Relaxed structures: Ti2SiGe

A uniaxial stress strained Ti2SiGe along [001]. Positive strain is tensile. Indices refer to the conventional cell of the ordered crystal (Pmmm). The atoms and the rest of the lattice relaxed, so that the only stress is the imposed one.

Ti2SiGe (Pmmm), -1% uniaxial strain along [001], relaxed in PBEsol (VASP):
{"group": "Pmmm", "cell": {"a": 3.637, "b": 3.773, "c": 4.319}, "sites": [["Ge", "1g", 0, 0.5, 0.5], ["Si", "1f", 0.5, 0.5, 0], ["Ti", "1a", 0, 0, 0], ["Ti", "1d", 0.5, 0, 0.5]]}

Ti2SiGe (Pmmm), -2% uniaxial strain along [001], relaxed in PBEsol (VASP):
{"group": "Pmmm", "cell": {"a": 3.652, "b": 3.782, "c": 4.275}, "sites": [["Ge", "1g", 0, 0.5, 0.5], ["Si", "1f", 0.5, 0.5, 0], ["Ti", "1a", 0, 0, 0], ["Ti", "1d", 0.5, 0, 0.5]]}

Ti2SiGe (Pmmm), -3% uniaxial strain along [001], relaxed in PBEsol (VASP):
{"group": "Pmmm", "cell": {"a": 3.667, "b": 3.792, "c": 4.231}, "sites": [["Ge", "1g", 0, 0.5, 0.5], ["Si", "1f", 0.5, 0.5, 0], ["Ti", "1a", 0, 0, 0], ["Ti", "1d", 0.5, 0, 0.5]]}

Ti2SiGe (Pmmm), -3% uniaxial strain along [001], other dimensions held, relaxed in PBEsol (VASP):
{"group": "Pmmm", "cell": {"a": 3.624, "b": 3.764, "c": 4.231}, "sites": [["Ge", "1g", 0, 0.5, 0.5], ["Si", "1f", 0.5, 0.5, 0], ["Ti", "1a", 0, 0, 0], ["Ti", "1d", 0.5, 0, 0.5]]}
